Relaxed structures: NbS2

Hydrostatic pressure was applied to NbS2. The atoms and the lattice relaxed at each pressure.

NbS2 (P-6m2), at 1 GPa, relaxed in r2SCAN+D3(BJ) (VASP):
{"group": "P-6m2", "cell": {"a": 3.318, "c": 6.4}, "sites": [["Nb", "1a", 0, 0, 0], ["S", "2h", "1/3", "2/3", 0.2424]]}

NbS2 (P-6m2), at 1 GPa, relaxed in rev-vdW-DF2 (VASP):
{"group": "P-6m2", "cell": {"a": 3.309, "c": 6.376}, "sites": [["Nb", "1a", 0, 0, 0], ["S", "2h", "1/3", "2/3", 0.2458]]}

NbS2 (P-6m2), at 2 GPa, relaxed in r2SCAN+D3(BJ) (VASP):
{"group": "P-6m2", "cell": {"a": 3.306, "c": 6.315}, "sites": [["Nb", "1a", 0, 0, 0], ["S", "2h", "1/3", "2/3", 0.2457]]}

NbS2 (P-6m2), at 2 GPa, relaxed in rev-vdW-DF2 (VASP):
{"group": "P-6m2", "cell": {"a": 3.298, "c": 6.283}, "sites": [["Nb", "1a", 0, 0, 0], ["S", "2h", "1/3", "2/3", 0.2495]]}

NbS2 (P-6m2), at 3 GPa, relaxed in r2SCAN+D3(BJ) (VASP):
{"group": "P-6m2", "cell": {"a": 3.295, "c": 6.247}, "sites": [["Nb", "1a", 0, 0, 0], ["S", "2h", "1/3", "2/3", 0.2484]]}

NbS2 (P-6m2), at 3 GPa, relaxed in rev-vdW-DF2 (VASP):
{"group": "P-6m2", "cell": {"a": 3.288, "c": 6.197}, "sites": [["Nb", "1a", 0, 0, 0], ["S", "2h", "1/3", "2/3", 0.2528]]}

NbS2 (P-6m2), at 4 GPa, relaxed in r2SCAN+D3(BJ) (VASP):
{"group": "P-6m2", "cell": {"a": 3.285, "c": 6.187}, "sites": [["Nb", "1a", 0, 0, 0], ["S", "2h", "1/3", "2/3", 0.2509]]}

NbS2 (P-6m2), at 4 GPa, relaxed in rev-vdW-DF2 (VASP):
{"group": "P-6m2", "cell": {"a": 3.278, "c": 6.127}, "sites": [["Nb", "1a", 0, 0, 0], ["S", "2h", "1/3", "2/3", 0.2556]]}
